Relaxed structures: W4S7Se

One point defect at a time was put into W4S7Se: W vacancy (site 4 of 4); S interstitial. The perfect cell has 48 atoms. Its lattice was held, and the atoms relaxed.

A neutral W vacancy (site 4 of 4) in W4S7Se (P3m1), 48-atom cell, spin-polarized, relaxed in PBE+D3(BJ):
{"group": "P3m1", "cell": {"a": 6.338, "c": 24.447}, "sites": [["S", "1a", 0, 0, 0.0606], ["S", "1a", 0, 0, 0.1847], ["S", "1a", 0, 0, 0.5618], ["S", "1a", 0, 0, 0.6902], ["S", "1c", "2/3", "1/3", 0.4427], ["S", "1c", "2/3", "1/3", 0.8105], ["S", "1c", "2/3", "1/3", 0.9388], ["S", "3d", 0, 0.5, 0.6902], ["S", "3d", 0.0019, 0.5009, 0.059], ["S", "3d", 0.0022, 0.5011, 0.1867], ["S", "3d", 0.1666, 0.3333, 0.9389], ["S", "3d", 0.1667, 0.3334, 0.8105], ["S", "3d", 0.1667, 0.3334, 0.4427], ["S", "3d", 0.5, 0, 0.5618], ["Se", "1c", "2/3", "1/3", 0.308], ["Se", "3d", 0.1666, 0.3332, 0.3079], ["W", "1a", 0, 0, 0.3791], ["W", "1a", 0, 0, 0.8746], ["W", "1c", "2/3", "1/3", 0.626], ["W", "3d", 0, 0.5, 0.379], ["W", "3d", 0.0001, 0.5, 0.8747], ["W", "3d", 0.1667, 0.3333, 0.626], ["W", "3d", 0.1738, 0.3476, 0.1227]]}

A neutral S interstitial in W4S7Se (P3m1), 48-atom cell, relaxed in PBE+D3(BJ):
49
Lattice="-6.3376 0 0 3.1688 5.4885 0 0 0 -24.4471" pbc="T T T"
S -1.666 2.697 -22.801
S 1.503 2.697 -22.801
S -0.081 5.441 -22.8
S 3.087 5.442 -22.801
W -4.832 0.87 -21.244
W -1.663 0.87 -21.244
W -3.247 3.614 -21.245
W -0.078 3.613 -21.244
S -1.66 2.701 -19.687
S 1.509 2.701 -19.687
S -0.076 5.445 -19.686
S 3.093 5.445 -19.687
S -4.706 0.942 -17.057
S -1.537 0.942 -17.058
S -3.122 3.686 -17.057
S 0.047 3.686 -17.057
W -6.287 0.029 -15.501
W -3.119 0.029 -15.501
W -4.703 2.773 -15.499
W -1.535 2.773 -15.501
S -4.7 0.944 -13.942
S -1.531 0.945 -13.944
S -3.115 3.69 -13.943
S 0.052 3.69 -13.942
S -6.201 0.096 -11.315
S -3.005 0.095 -11.313
S -4.603 2.831 -11.328
S -1.432 2.815 -11.315
W -4.599 0.982 -9.778
W -2.998 3.758 -9.781
W 0.135 3.759 -9.778
W -1.432 1.003 -9.737
S -4.609 2.827 -8.332
Se -6.173 0.084 -8.008
Se -3.024 0.084 -7.997
Se -1.43 2.845 -8.008
Se -4.08 3.133 -6.18
S -4.943 0.815 -4.121
S -1.758 0.815 -4.139
S -0.181 3.544 -4.121
S -3.344 3.558 -4.007
W -0.18 5.385 -2.565
W -1.744 2.627 -2.534
W 1.384 2.628 -2.523
W 2.988 5.408 -2.534
S -4.92 0.802 -0.978
S -1.773 0.806 -0.984
S -3.344 3.558 -0.984
S -0.181 3.571 -0.978
